Relaxed structures: Hg2SSe

One point defect at a time was put into Hg2SSe: S vacancy; Hg vacancy; Hg interstitial. The perfect cell has 32 atoms. Its lattice was held, and the atoms relaxed.

A neutral S vacancy in Hg2SSe (I-42d), 32-atom cell, relaxed in r2SCAN:
{"group": "I-4", "cell": {"a": 8.565, "c": 24.188}, "sites": [["Hg", "8g", 0.0012, 0.8112, 0.548], ["Hg", "8g", 0.0061, 0.25, 0.3109], ["Hg", "8g", 0.008, 0.7483, 0.0605], ["Hg", "8g", 0.0127, 0.2681, 0.8199], ["S", "2a", 0, 0, 0], ["S", "2c", 0, 0.5, 0.25], ["S", "2d", 0, 0.5, 0.75], ["S", "8g", 0.2382, 0.7615, 0.6195], ["Se", "4e", 0, 0, 0.2421], ["Se", "4f", 0, 0.5, 0.5057], ["Se", "8g", 0.2405, 0.2431, 0.6203]]}

A neutral S vacancy in Hg2SSe (I-42d), 32-atom cell, relaxed in PBEsol:
{"group": "I-4", "cell": {"a": 8.492, "c": 23.989}, "sites": [["Hg", "8g", 0.0023, 0.813, 0.5475], ["Hg", "8g", 0.0056, 0.2512, 0.3116], ["Hg", "8g", 0.0085, 0.7482, 0.0604], ["Hg", "8g", 0.0124, 0.2673, 0.8196], ["S", "2a", 0, 0, 0], ["S", "2c", 0, 0.5, 0.25], ["S", "2d", 0, 0.5, 0.75], ["S", "8g", 0.238, 0.7612, 0.6193], ["Se", "4e", 0, 0, 0.2425], ["Se", "4f", 0, 0.5, 0.5062], ["Se", "8g", 0.2402, 0.2438, 0.6199]]}

A neutral S vacancy in Hg2SSe (I-42d), 32-atom cell, relaxed in r2SCAN+D4:
{"group": "I-4", "cell": {"a": 8.534, "c": 24.088}, "sites": [["Hg", "8g", 0.0013, 0.8128, 0.5474], ["Hg", "8g", 0.0059, 0.2494, 0.3108], ["Hg", "8g", 0.008, 0.7478, 0.0604], ["Hg", "8g", 0.0129, 0.2688, 0.8203], ["S", "2a", 0, 0, 0], ["S", "2c", 0, 0.5, 0.25], ["S", "2d", 0, 0.5, 0.75], ["S", "8g", 0.2375, 0.7622, 0.6191], ["Se", "4e", 0, 0, 0.2416], ["Se", "4f", 0, 0.5, 0.5063], ["Se", "8g", 0.2399, 0.243, 0.6201]]}

A neutral Hg vacancy in Hg2SSe (I-42d), 32-atom cell, relaxed in r2SCAN:
{"group": "C2", "cell": {"a": 12.113, "b": 12.113, "c": 13.526, "beta": 116.6}, "sites": [["Hg", "2a", 0, 0.9327, 0], ["Hg", "2b", 0, 0.1807, 0.5], ["Hg", "2b", 0, 0.6788, 0.5], ["Hg", "4c", 0.1083, 0.1927, 0.2419], ["Hg", "4c", 0.1172, 0.4338, 0.7568], ["Hg", "4c", 0.1187, 0.6828, 0.2391], ["Hg", "4c", 0.1302, 0.9435, 0.7616], ["Hg", "4c", 0.242, 0.1941, 0.9778], ["Hg", "4c", 0.2475, 0.9451, 0.4996], ["S", "4c", 0.0586, 0.0626, 0.3709], ["S", "4c", 0.061, 0.3196, 0.8827], ["S", "4c", 0.0633, 0.5625, 0.3741], ["S", "4c", 0.0652, 0.8116, 0.8773], ["Se", "4c", 0.1661, 0.5502, 0.1091], ["Se", "4c", 0.1878, 0.8123, 0.6268], ["Se", "4c", 0.1893, 0.0658, 0.1239], ["Se", "4c", 0.1897, 0.3122, 0.6274]]}

A neutral Hg vacancy in Hg2SSe (I-42d), 32-atom cell, relaxed in PBEsol:
{"group": "C2", "cell": {"a": 12.01, "b": 12.01, "c": 13.413, "beta": 116.59}, "sites": [["Hg", "2a", 0, 0.9325, 0], ["Hg", "2b", 0, 0.1806, 0.5], ["Hg", "2b", 0, 0.679, 0.5], ["Hg", "4c", 0.1077, 0.1929, 0.2421], ["Hg", "4c", 0.1172, 0.4336, 0.7562], ["Hg", "4c", 0.1183, 0.6824, 0.2393], ["Hg", "4c", 0.1311, 0.9437, 0.7619], ["Hg", "4c", 0.2435, 0.1939, 0.9804], ["Hg", "4c", 0.2472, 0.9455, 0.4993], ["S", "4c", 0.0577, 0.0625, 0.3703], ["S", "4c", 0.0618, 0.3199, 0.8834], ["S", "4c", 0.0632, 0.5624, 0.374], ["S", "4c", 0.0652, 0.812, 0.8773], ["Se", "4c", 0.1638, 0.5497, 0.1073], ["Se", "4c", 0.1882, 0.8124, 0.6272], ["Se", "4c", 0.1892, 0.066, 0.1241], ["Se", "4c", 0.1902, 0.312, 0.6276]]}

A neutral Hg vacancy in Hg2SSe (I-42d), 32-atom cell, relaxed in r2SCAN+D4:
{"group": "C2", "cell": {"a": 12.069, "b": 12.069, "c": 13.471, "beta": 116.61}, "sites": [["Hg", "2a", 0, 0.9328, 0], ["Hg", "2b", 0, 0.1809, 0.5], ["Hg", "2b", 0, 0.6785, 0.5], ["Hg", "4c", 0.1081, 0.1935, 0.2412], ["Hg", "4c", 0.1167, 0.4338, 0.7574], ["Hg", "4c", 0.1187, 0.6823, 0.2386], ["Hg", "4c", 0.1311, 0.9433, 0.7623], ["Hg", "4c", 0.2417, 0.1938, 0.9767], ["Hg", "4c", 0.2466, 0.9454, 0.4984], ["S", "4c", 0.0576, 0.063, 0.3699], ["S", "4c", 0.0609, 0.3207, 0.8848], ["S", "4c", 0.0637, 0.5623, 0.3743], ["S", "4c", 0.0654, 0.8114, 0.8775], ["Se", "4c", 0.164, 0.5489, 0.1074], ["Se", "4c", 0.1878, 0.8125, 0.6266], ["Se", "4c", 0.1895, 0.066, 0.1238], ["Se", "4c", 0.1899, 0.3122, 0.6282]]}

A neutral Hg interstitial in Hg2SSe (I-42d), 32-atom cell, relaxed in r2SCAN:
33
Lattice="6.0567 -6.0567 0 6.0567 6.0567 0 -6.0567 0 12.0939" pbc="T T T"
S 3.089 -2.746 0.207
S 2.4 2.454 0.734
Hg 4.535 -4.49 1.522
Hg 7.973 -1.296 1.594
Hg 1.455 -0.9 1.596
Hg 4.731 0.36 1.733
Se 6.143 2.894 2.671
Se 5.999 -2.848 3.055
S 9.136 0.175 3.185
S 2.999 -0.039 3.365
Hg 4.635 4.439 4.053
Hg 7.305 1.682 4.63
Hg 1.385 1.804 4.713
Hg 4.343 -1.851 4.775
S 0.065 -0.097 5.825
S 5.98 -0.05 6.01
Se 3.248 3.151 5.966
Se 2.89 -3.23 6.367
Hg 1.802 4.904 7.335
Hg 1.527 -1.212 7.536
Hg 4.579 1.447 7.542
Hg -1.318 1.025 7.568
S 0.478 2.793 8.47
S -0.068 -2.915 8.943
Hg 4.819 -1.715 9.024
Se 3.065 0.025 9.274
Se -3.099 0.214 9.255
Hg -1.658 -1.651 10.47
Hg 1.012 -3.997 10.84
Hg 1.049 2.547 11.152
Hg -1.483 2.967 11.786
Se 0.253 -0.153 11.943
Se 5.767 -0.076 11.982

A neutral Hg interstitial in Hg2SSe (I-42d), 32-atom cell, relaxed in PBEsol:
33
Lattice="6.0048 -6.0048 0 6.0048 6.0048 0 -6.0048 0 11.9943" pbc="T T T"
S 2.978 -2.838 0.138
S 2.434 2.439 0.753
Hg 1.514 -1.05 1.397
Hg 4.527 -4.413 1.524
Hg 7.81 -1.299 1.589
Hg 4.582 0.825 1.806
Se 6.069 2.911 2.724
Se 5.955 -2.811 3.047
S 9.101 0.134 3.118
S 2.9 -0.163 3.292
Hg 4.628 4.421 4.242
Hg 7.411 1.546 4.493
Hg 1.425 1.594 4.461
Hg 4.433 -1.697 4.818
S 0.022 -0.074 5.844
Se 3.112 3.055 5.905
S 5.955 0.034 5.995
Se 2.856 -3.122 6.263
Hg 1.76 4.824 7.285
Hg -1.443 1.136 7.447
Hg 1.45 -1.217 7.548
Hg 4.537 1.522 7.518
S 0.469 2.715 8.384
S -0.043 -2.877 8.935
Hg 4.788 -1.707 9.005
Se 3.047 0.057 9.196
Se -3.098 0.169 9.195
Hg -1.62 -1.627 10.46
Hg 1.158 -4.102 10.698
Hg 1.062 2.208 10.864
Hg -1.379 3.151 11.686
Se 0.119 -0.115 11.936
Se 5.702 -0.048 11.864

A neutral Hg interstitial in Hg2SSe (I-42d), 32-atom cell, relaxed in r2SCAN+D4:
33
Lattice="6.0347 -6.0347 0 6.0347 6.0347 0 -6.0347 0 12.0439" pbc="T T T"
S 3.015 -2.757 0.215
S 2.4 2.498 0.792
Hg 4.56 -4.426 1.523
Hg 7.983 -1.177 1.542
Hg 1.454 -0.839 1.541
Hg 4.714 0.441 1.762
Se 6.143 2.862 2.655
Se 6.003 -2.771 3.037
S 9.142 0.209 3.197
S 2.97 -0.084 3.364
Hg 4.599 4.379 4.018
Hg 7.234 1.621 4.642
Hg 1.436 1.804 4.632
Hg 4.267 -2.011 4.742
S 0.053 -0.074 5.758
S 5.927 -0.112 5.993
Se 3.259 3.126 5.97
Se 2.799 -3.221 6.409
Hg 1.781 4.869 7.318
Hg 1.535 -1.062 7.486
Hg -1.373 0.949 7.503
Hg 4.64 1.435 7.546
S 0.496 2.7 8.417
S -0.046 -2.863 8.914
Hg 4.81 -1.784 8.986
Se -3.113 0.207 9.245
Se 3.099 0.001 9.271
Hg -1.721 -1.721 10.418
Hg 1.062 -3.882 10.824
Hg 1.053 2.409 11.015
Hg -1.441 3.054 11.758
Se 0.208 -0.153 11.879
Se 5.743 -0.028 11.905
